Relaxed structures: Hf3Nb2Cr3N8

Biaxial strain was applied to Hf3Nb2Cr3N8 in the (100) plane. Positive strain is tensile. Indices refer to the conventional cell of the ordered crystal (Pm). The atoms and the rest of the lattice relaxed, so that the only stress is the imposed one.

Hf3Nb2Cr3N8 (Pm), +1.5% biaxial strain in the (100) plane, spin-polarized, relaxed in PBEsol:
{"group": "Pm", "cell": {"a": 5.383, "b": 3.138, "c": 9.949, "beta": 100.7}, "sites": [["Cr", "1a", 0.244, 0, 0.7447], ["Cr", "1a", 0.751, 0, 0.2564], ["Cr", "1b", 0.7504, 0.5, 0.7462], ["Hf", "1a", 0.5036, 0, 0.5081], ["Hf", "1b", 0.0029, 0.5, 0.5076], ["Hf", "1b", 0.4981, 0.5, 0.9891], ["N", "1a", 0.1199, 0, 0.374], ["N", "1a", 0.4029, 0, 0.1254], ["N", "1a", 0.629, 0, 0.8625], ["N", "1a", 0.8796, 0, 0.6378], ["N", "1b", 0.1125, 0.5, 0.8647], ["N", "1b", 0.3802, 0.5, 0.6386], ["N", "1b", 0.6267, 0.5, 0.3731], ["N", "1b", 0.8547, 0.5, 0.132], ["Nb", "1a", 0.007, 0, 0.0078], ["Nb", "1b", 0.2376, 0.5, 0.232]]}

Hf3Nb2Cr3N8 (Pm), +3% biaxial strain in the (100) plane, spin-polarized, relaxed in PBEsol:
{"group": "Pm", "cell": {"a": 5.328, "b": 3.184, "c": 10.096, "beta": 100.6}, "sites": [["Cr", "1a", 0.2449, 0, 0.7453], ["Cr", "1a", 0.75, 0, 0.2571], ["Cr", "1b", 0.7498, 0.5, 0.7463], ["Hf", "1a", 0.5031, 0, 0.5078], ["Hf", "1b", 0.0026, 0.5, 0.5068], ["Hf", "1b", 0.4979, 0.5, 0.9903], ["N", "1a", 0.1194, 0, 0.3739], ["N", "1a", 0.4026, 0, 0.125], ["N", "1a", 0.6272, 0, 0.8627], ["N", "1a", 0.8804, 0, 0.6369], ["N", "1b", 0.1121, 0.5, 0.8648], ["N", "1b", 0.3807, 0.5, 0.6375], ["N", "1b", 0.6258, 0.5, 0.3739], ["N", "1b", 0.8577, 0.5, 0.1321], ["Nb", "1a", 0.0054, 0, 0.0074], ["Nb", "1b", 0.2404, 0.5, 0.232]]}

Hf3Nb2Cr3N8 (Pm), +4.5% biaxial strain in the (100) plane, other dimensions held, spin-polarized, relaxed in PBEsol:
{"group": "Pm", "cell": {"a": 5.45, "b": 3.231, "c": 10.243, "beta": 101.34}, "sites": [["Cr", "1a", 0.2463, 0, 0.7429], ["Cr", "1a", 0.75, 0, 0.2522], ["Cr", "1b", 0.7515, 0.5, 0.7481], ["Hf", "1a", 0.5029, 0, 0.5077], ["Hf", "1b", 0.002, 0.5, 0.5059], ["Hf", "1b", 0.4963, 0.5, 0.9907], ["N", "1a", 0.1194, 0, 0.3753], ["N", "1a", 0.4019, 0, 0.1249], ["N", "1a", 0.6267, 0, 0.8653], ["N", "1a", 0.8807, 0, 0.6351], ["N", "1b", 0.1139, 0.5, 0.8666], ["N", "1b", 0.381, 0.5, 0.636], ["N", "1b", 0.6245, 0.5, 0.3778], ["N", "1b", 0.8582, 0.5, 0.1326], ["Nb", "1a", 0.0058, 0, 0.0096], ["Nb", "1b", 0.2387, 0.5, 0.2292]]}
